Relaxed structures: SrPtZnAl2

In SrPtZnAl2, every Sr atom was replaced by Ca, Ba or La. Each began in the structure of SrPtZnAl2, and the atoms and the lattice relaxed within its symmetry.

SrPtZnAl2 (I4mm), relaxed in PBEsol (our DFT code):
{"group": "I4mm", "cell": {"a": 4.249, "c": 11.018}, "sites": [["Al", "4b", 0, 0.5, 0.2481], ["Pt", "2a", 0, 0, 0.6281], ["Sr", "2a", 0, 0, 0], ["Zn", "2a", 0, 0, 0.3939]]}

SrPtZnAl2 (I4mm), relaxed in r2SCAN+D3(BJ)-ATM (our DFT code):
{"group": "I4mm", "cell": {"a": 4.26, "c": 11.028}, "sites": [["Al", "4b", 0, 0.5, 0.2482], ["Pt", "2a", 0, 0, 0.6291], ["Sr", "2a", 0, 0, 0.9999], ["Zn", "2a", 0, 0, 0.3929]]}

SrPtZnAl2 (I4mm), relaxed in r2SCAN-L (VASP):
{"group": "I4mm", "cell": {"a": 4.277, "c": 11.085}, "sites": [["Al", "4b", 0, 0.5, 0.2487], ["Pt", "2a", 0, 0, 0.6294], ["Sr", "2a", 0, 0, 0.9999], ["Zn", "2a", 0, 0, 0.3915]]}

SrPtZnAl2 (I4mm), relaxed in HSE06 (our DFT code):
{"group": "I4mm", "cell": {"a": 4.321, "c": 11.055}, "sites": [["Al", "4b", 0, 0.5, 0.2454], ["Pt", "2a", 0, 0, 0.6322], ["Sr", "2a", 0, 0, 0.9994], ["Zn", "2a", 0, 0, 0.3958]]}

SrPtZnAl2 (I4mm), relaxed in HSEsol+SOC (our DFT code):
{"group": "I4mm", "cell": {"a": 4.283, "c": 10.923}, "sites": [["Al", "4b", 0, 0.5, 0.2456], ["Pt", "2a", 0, 0, 0.6312], ["Sr", "2a", 0, 0, 0.9994], ["Zn", "2a", 0, 0, 0.3964]]}

SrPtZnAl2 (I4mm), relaxed in vdW-DF-C09 (SIESTA):
{"group": "I4mm", "cell": {"a": 4.255, "c": 11.1}, "sites": [["Al", "4b", 0, 0.5, 0.2489], ["Pt", "2a", 0, 0, 0.626], ["Sr", "2a", 0, 0, 0.0013], ["Zn", "2a", 0, 0, 0.3931]]}

CaPtZnAl2 (I4mm), relaxed in r2SCAN-L (VASP):
{"group": "I4mm", "cell": {"a": 4.139, "c": 11.109}, "sites": [["Al", "4b", 0, 0.5, 0.2498], ["Ca", "2a", 0, 0, 0.0011], ["Pt", "2a", 0, 0, 0.6237], ["Zn", "2a", 0, 0, 0.394]]}

CaPtZnAl2 (I4mm), relaxed in HSEsol+SOC (our DFT code):
{"group": "I4mm", "cell": {"a": 4.16, "c": 10.932}, "sites": [["Al", "4b", 0, 0.5, 0.247], ["Ca", "2a", 0, 0, 0.0011], ["Pt", "2a", 0, 0, 0.626], ["Zn", "2a", 0, 0, 0.397]]}

CaPtZnAl2 (I4mm), relaxed in vdW-DF-C09 (SIESTA):
{"group": "I4mm", "cell": {"a": 4.109, "c": 11.224}, "sites": [["Al", "4b", 0, 0.5, 0.2497], ["Ca", "2a", 0, 0, 0.0031], ["Pt", "2a", 0, 0, 0.6203], ["Zn", "2a", 0, 0, 0.3955]]}

BaPtZnAl2 (I4mm), relaxed in PBEsol (our DFT code):
{"group": "I4mm", "cell": {"a": 4.354, "c": 11.156}, "sites": [["Al", "4b", 0, 0.5, 0.2475], ["Ba", "2a", 0, 0, 0], ["Pt", "2a", 0, 0, 0.6323], ["Zn", "2a", 0, 0, 0.3908]]}

BaPtZnAl2 (I4mm), relaxed in r2SCAN+D3(BJ)-ATM (our DFT code):
{"group": "I4mm", "cell": {"a": 4.364, "c": 11.289}, "sites": [["Al", "4b", 0, 0.5, 0.2477], ["Ba", "2a", 0, 0, 0.0001], ["Pt", "2a", 0, 0, 0.6346], ["Zn", "2a", 0, 0, 0.3879]]}

BaPtZnAl2 (I4mm), relaxed in r2SCAN-L (VASP):
{"group": "I4mm", "cell": {"a": 4.38, "c": 11.373}, "sites": [["Al", "4b", 0, 0.5, 0.2483], ["Ba", "2a", 0, 0, 0.0004], ["Pt", "2a", 0, 0, 0.6357], ["Zn", "2a", 0, 0, 0.3855]]}

BaPtZnAl2 (I4mm), relaxed in HSE06 (our DFT code):
{"group": "I4mm", "cell": {"a": 4.431, "c": 11.268}, "sites": [["Al", "4b", 0, 0.5, 0.2448], ["Ba", "2a", 0, 0, 0.9992], ["Pt", "2a", 0, 0, 0.6377], ["Zn", "2a", 0, 0, 0.3916]]}

BaPtZnAl2 (I4mm), relaxed in HSEsol+SOC (our DFT code):
{"group": "I4mm", "cell": {"a": 4.387, "c": 11.108}, "sites": [["Al", "4b", 0, 0.5, 0.2447], ["Ba", "2a", 0, 0, 0.9993], ["Pt", "2a", 0, 0, 0.6359], ["Zn", "2a", 0, 0, 0.3935]]}

BaPtZnAl2 (I4mm), relaxed in vdW-DF-C09 (SIESTA):
{"group": "I4mm", "cell": {"a": 4.368, "c": 11.201}, "sites": [["Al", "4b", 0, 0.5, 0.2487], ["Ba", "2a", 0, 0, 0.001], ["Pt", "2a", 0, 0, 0.6305], ["Zn", "2a", 0, 0, 0.3894]]}

LaPtZnAl2 (I4mm), relaxed in PBEsol (our DFT code):
{"group": "I4mm", "cell": {"a": 4.228, "c": 10.863}, "sites": [["Al", "4b", 0, 0.5, 0.2508], ["La", "2a", 0, 0, 0.997], ["Pt", "2a", 0, 0, 0.6265], ["Zn", "2a", 0, 0, 0.3931]]}

LaPtZnAl2 (I4mm), relaxed in r2SCAN+D3(BJ)-ATM (our DFT code):
{"group": "I4mm", "cell": {"a": 4.241, "c": 10.903}, "sites": [["Al", "4b", 0, 0.5, 0.2508], ["La", "2a", 0, 0, 0.9967], ["Pt", "2a", 0, 0, 0.6275], ["Zn", "2a", 0, 0, 0.3925]]}

LaPtZnAl2 (I4mm), relaxed in r2SCAN-L (VASP):
{"group": "I4mm", "cell": {"a": 4.251, "c": 10.963}, "sites": [["Al", "4b", 0, 0.5, 0.2511], ["La", "2a", 0, 0, 0.997], ["Pt", "2a", 0, 0, 0.6273], ["Zn", "2a", 0, 0, 0.3916]]}

LaPtZnAl2 (I4mm), relaxed in HSE06 (our DFT code):
{"group": "I4mm", "cell": {"a": 4.29, "c": 10.893}, "sites": [["Al", "4b", 0, 0.5, 0.2479], ["La", "2a", 0, 0, 0.9984], ["Pt", "2a", 0, 0, 0.6297], ["Zn", "2a", 0, 0, 0.3943]]}

LaPtZnAl2 (I4mm), relaxed in HSEsol+SOC (our DFT code):
{"group": "I4mm", "cell": {"a": 4.258, "c": 10.772}, "sites": [["Al", "4b", 0, 0.5, 0.2481], ["La", "2a", 0, 0, 0.9983], ["Pt", "2a", 0, 0, 0.6292], ["Zn", "2a", 0, 0, 0.3946]]}

LaPtZnAl2 (I4mm), relaxed in vdW-DF-C09 (SIESTA):
{"group": "I4mm", "cell": {"a": 4.215, "c": 11.004}, "sites": [["Al", "4b", 0, 0.5, 0.2518], ["La", "2a", 0, 0, 0.9976], ["Pt", "2a", 0, 0, 0.6242], ["Zn", "2a", 0, 0, 0.3928]]}

LaPtZnAl2 (I4mm), held on the lattice of SrPtZnAl2, relaxed in r2SCAN (our DFT code):
{"group": "I4mm", "cell": {"a": 4.281, "c": 11.062}, "sites": [["Al", "4b", 0, 0.5, 0.2498], ["La", "2a", 0, 0, 0.9969], ["Pt", "2a", 0, 0, 0.6282], ["Zn", "2a", 0, 0, 0.3934]]}

LaPtZnAl2 (I4mm), held on the lattice of SrPtZnAl2, relaxed in PBEsol (our DFT code):
{"group": "I4mm", "cell": {"a": 4.249, "c": 11.018}, "sites": [["Al", "4b", 0, 0.5, 0.2502], ["La", "2a", 0, 0, 0.9971], ["Pt", "2a", 0, 0, 0.6267], ["Zn", "2a", 0, 0, 0.3939]]}

LaPtZnAl2 (I4mm), held on the lattice of SrPtZnAl2, relaxed in r2SCAN+D3(BJ)-ATM (our DFT code):
{"group": "I4mm", "cell": {"a": 4.259, "c": 11.029}, "sites": [["Al", "4b", 0, 0.5, 0.2503], ["La", "2a", 0, 0, 0.9968], ["Pt", "2a", 0, 0, 0.6277], ["Zn", "2a", 0, 0, 0.3931]]}

LaPtZnAl2 (I4mm), held on the lattice of SrPtZnAl2, relaxed in r2SCAN-L (VASP):
{"group": "I4mm", "cell": {"a": 4.278, "c": 11.085}, "sites": [["Al", "4b", 0, 0.5, 0.2507], ["La", "2a", 0, 0, 0.997], ["Pt", "2a", 0, 0, 0.6278], ["Zn", "2a", 0, 0, 0.3921]]}

LaPtZnAl2 (I4mm), held on the lattice of SrPtZnAl2, relaxed in HSE06 (our DFT code):
{"group": "I4mm", "cell": {"a": 4.319, "c": 11.067}, "sites": [["Al", "4b", 0, 0.5, 0.247], ["La", "2a", 0, 0, 0.9984], ["Pt", "2a", 0, 0, 0.6303], ["Zn", "2a", 0, 0, 0.3954]]}

LaPtZnAl2 (I4mm), held on the lattice of SrPtZnAl2, relaxed in HSEsol+SOC (our DFT code):
{"group": "I4mm", "cell": {"a": 4.283, "c": 10.922}, "sites": [["Al", "4b", 0, 0.5, 0.2472], ["La", "2a", 0, 0, 0.9983], ["Pt", "2a", 0, 0, 0.6297], ["Zn", "2a", 0, 0, 0.3958]]}

LaPtZnAl2 (I4mm), held on the lattice of SrPtZnAl2, relaxed in vdW-DF-C09 (SIESTA):
{"group": "I4mm", "cell": {"a": 4.256, "c": 11.097}, "sites": [["Al", "4b", 0, 0.5, 0.2511], ["La", "2a", 0, 0, 0.9982], ["Pt", "2a", 0, 0, 0.6247], ["Zn", "2a", 0, 0, 0.3931]]}
